Computed properties of HfNbMn2 (P4/mmm)

The starting structure is a calculated one from the Alexandria database (agm001149844).

We optimised the atoms and lattice with plane-wave PBEsol in VASP, keeping the symmetry. We then ran r2SCAN (Quantum ESPRESSO) and MGGAC (VASP) on the result. For comparison we relaxed it with the machine-learned potential SevenNet-0.

Computing times, on virtual CPUs of a shared AMD EPYC server
Method | k-points | One run
PBEsol (VASP) | 11×11×6 | not given
r2SCAN (Quantum ESPRESSO) | 11×11×6 | 3.2 min on 16 CPUs
MGGAC (VASP) | 11×11×6 | not given
SevenNet-0 | n/a | under 1 s on 1 CPU
One run is the wall time to compute the 4-atom cell from scratch, at fixed geometry with those k-points, plus any analysis of its bands, orbitals and charges, which differs between methods.

The formation energy's elemental references include antiferromagnetic fcc Mn. The Fermi velocity is from interpolated bands, which at times puts it 10 to 20% too low. MGGAC is a meta-GGA whose exchange comes from a model hole and depends on the kinetic energy density alone. The density of states is a broadened average over interpolated bands, and can be 20% or more from the value at the Fermi level itself. Bulk HfNbMn2 was computed with parallel spins. At its relaxed geometry under PBEsol, the lower of two antiparallel starts ends within 15 meV per magnetic atom, so the true order is left open.

Formation energy (eV/atom): PBEsol gives −0.187, SevenNet-0 gives −0.184
Spin moment per atom (μB): PBEsol gives 0.09, r2SCAN gives 0.73, MGGAC gives 0.12
Volume per atom (Å³): PBEsol gives 14.44, SevenNet-0 gives 14.98
Density of states at E_F (states/eV per atom): PBEsol gives 0.80, r2SCAN gives 1.16, MGGAC gives 0.61
Mean Fermi velocity (10⁵ m/s): PBEsol gives 3.7, r2SCAN gives 3.8, MGGAC gives 4.6

It has no band gap in PBEsol, and the states at the Fermi level are mainly Mn d. RPA@PBEsol in the program VASP has no result, as its orbitals don't keep the cell's spin state.

At 0 K, SevenNet-0 finds almost no stiffness against one strain.

The crystal is tetragonal (P4/mmm). Its primitive cell in extended XYZ format, in Å:
4
Lattice="3.0653 0 0 0 3.0653 0 0 0 6.1462" pbc="T T T"
Mn 1.533 1.533 1.605
Mn 1.533 1.533 4.542
Nb 0 0 3.073
Hf 0 0 0